Relaxed structures: LaYIr2B2N2

In LaYIr2B2N2, every Ir atom was replaced by Mo, Sb or Pt. Each began in the structure of LaYIr2B2N2, and the atoms and the lattice relaxed within its symmetry.

LaYIr2B2N2 (P4mm), relaxed in PBEsol (our DFT code):
{"group": "P4mm", "cell": {"a": 3.771, "c": 7.498}, "sites": [["B", "1a", 0, 0, 0.5172], ["B", "1b", 0.5, 0.5, 0.8192], ["Ir", "2c", 0, 0.5, 0.6632], ["La", "1a", 0, 0, 0.0002], ["N", "1a", 0, 0, 0.3188], ["N", "1b", 0.5, 0.5, 0.0203], ["Y", "1b", 0.5, 0.5, 0.3302]]}

LaYIr2B2N2 (P4mm), relaxed in LDA (VASP):
{"group": "P4mm", "cell": {"a": 3.757, "c": 7.459}, "sites": [["B", "1a", 0, 0, 0.5162], ["B", "1b", 0.5, 0.5, 0.8202], ["Ir", "2c", 0, 0.5, 0.6631], ["La", "1a", 0, 0, 0.0005], ["N", "1a", 0, 0, 0.3186], ["N", "1b", 0.5, 0.5, 0.0206], ["Y", "1b", 0.5, 0.5, 0.33]]}

LaYIr2B2N2 (P4mm), relaxed in revTPSS (VASP):
{"group": "P4mm", "cell": {"a": 3.788, "c": 7.513}, "sites": [["B", "1a", 0, 0, 0.5179], ["B", "1b", 0.5, 0.5, 0.8184], ["Ir", "2c", 0, 0.5, 0.6632], ["La", "1a", 0, 0, 0.9978], ["N", "1a", 0, 0, 0.3197], ["N", "1b", 0.5, 0.5, 0.0194], ["Y", "1b", 0.5, 0.5, 0.3327]]}

LaYMo2B2N2 (P4mm), relaxed in PBEsol (our DFT code):
{"group": "P4mm", "cell": {"a": 3.614, "c": 8.314}, "sites": [["B", "1a", 0, 0, 0.4753], ["B", "1b", 0.5, 0.5, 0.8594], ["La", "1a", 0, 0, 0.0067], ["Mo", "2c", 0, 0.5, 0.6639], ["N", "1a", 0, 0, 0.3019], ["N", "1b", 0.5, 0.5, 0.0343], ["Y", "1b", 0.5, 0.5, 0.3268]]}

LaYMo2B2N2 (P4mm), relaxed in LDA (VASP):
{"group": "P4mm", "cell": {"a": 3.593, "c": 8.268}, "sites": [["B", "1a", 0, 0, 0.4751], ["B", "1b", 0.5, 0.5, 0.8597], ["La", "1a", 0, 0, 0.0074], ["Mo", "2c", 0, 0.5, 0.6639], ["N", "1a", 0, 0, 0.3019], ["N", "1b", 0.5, 0.5, 0.0345], ["Y", "1b", 0.5, 0.5, 0.3259]]}

LaYMo2B2N2 (P4mm), relaxed in revTPSS (VASP):
{"group": "P4mm", "cell": {"a": 3.636, "c": 8.349}, "sites": [["B", "1a", 0, 0, 0.4753], ["B", "1b", 0.5, 0.5, 0.8593], ["La", "1a", 0, 0, 0.0047], ["Mo", "2c", 0, 0.5, 0.664], ["N", "1a", 0, 0, 0.3022], ["N", "1b", 0.5, 0.5, 0.034], ["Y", "1b", 0.5, 0.5, 0.3288]]}

LaYSb2B2N2 (P4mm), unstable to distortion according to a learned potential, relaxed in PBEsol (our DFT code):
{"group": "P4mm", "cell": {"a": 4.1, "c": 8.416}, "sites": [["B", "1a", 0, 0, 0.4229], ["B", "1b", 0.5, 0.5, 0.919], ["La", "1a", 0, 0, 0.9821], ["N", "1a", 0, 0, 0.2649], ["N", "1b", 0.5, 0.5, 0.0777], ["Sb", "2c", 0, 0.5, 0.6601], ["Y", "1b", 0.5, 0.5, 0.3455]]}

LaYSb2B2N2 (P4mm), unstable to distortion according to a learned potential, relaxed in LDA (VASP):
{"group": "P4mm", "cell": {"a": 4.056, "c": 8.393}, "sites": [["B", "1a", 0, 0, 0.4258], ["B", "1b", 0.5, 0.5, 0.9153], ["La", "1a", 0, 0, 0.9867], ["N", "1a", 0, 0, 0.2679], ["N", "1b", 0.5, 0.5, 0.074], ["Sb", "2c", 0, 0.5, 0.6611], ["Y", "1b", 0.5, 0.5, 0.3404]]}

LaYSb2B2N2 (P4mm), unstable to distortion according to a learned potential, relaxed in revTPSS (VASP):
{"group": "P4mm", "cell": {"a": 4.14, "c": 8.495}, "sites": [["B", "1a", 0, 0, 0.4137], ["B", "1b", 0.5, 0.5, 0.9306], ["La", "1a", 0, 0, 0.9725], ["N", "1a", 0, 0, 0.2579], ["N", "1b", 0.5, 0.5, 0.0863], ["Sb", "2c", 0, 0.5, 0.6572], ["Y", "1b", 0.5, 0.5, 0.3569]]}

LaYPt2B2N2 (P4mm), relaxed in PBEsol (our DFT code):
{"group": "P4mm", "cell": {"a": 3.757, "c": 7.672}, "sites": [["B", "1a", 0, 0, 0.502], ["B", "1b", 0.5, 0.5, 0.8348], ["La", "1a", 0, 0, 0.0028], ["N", "1a", 0, 0, 0.3148], ["N", "1b", 0.5, 0.5, 0.0238], ["Pt", "2c", 0, 0.5, 0.6622], ["Y", "1b", 0.5, 0.5, 0.3297]]}

LaYPt2B2N2 (P4mm), relaxed in LDA (VASP):
{"group": "P4mm", "cell": {"a": 3.738, "c": 7.63}, "sites": [["B", "1a", 0, 0, 0.5018], ["B", "1b", 0.5, 0.5, 0.835], ["La", "1a", 0, 0, 0.0032], ["N", "1a", 0, 0, 0.3149], ["N", "1b", 0.5, 0.5, 0.0238], ["Pt", "2c", 0, 0.5, 0.6622], ["Y", "1b", 0.5, 0.5, 0.3292]]}

LaYPt2B2N2 (P4mm), relaxed in revTPSS (VASP):
{"group": "P4mm", "cell": {"a": 3.767, "c": 7.705}, "sites": [["B", "1a", 0, 0, 0.502], ["B", "1b", 0.5, 0.5, 0.8347], ["La", "1a", 0, 0, 0.0007], ["N", "1a", 0, 0, 0.3153], ["N", "1b", 0.5, 0.5, 0.0234], ["Pt", "2c", 0, 0.5, 0.6622], ["Y", "1b", 0.5, 0.5, 0.3318]]}
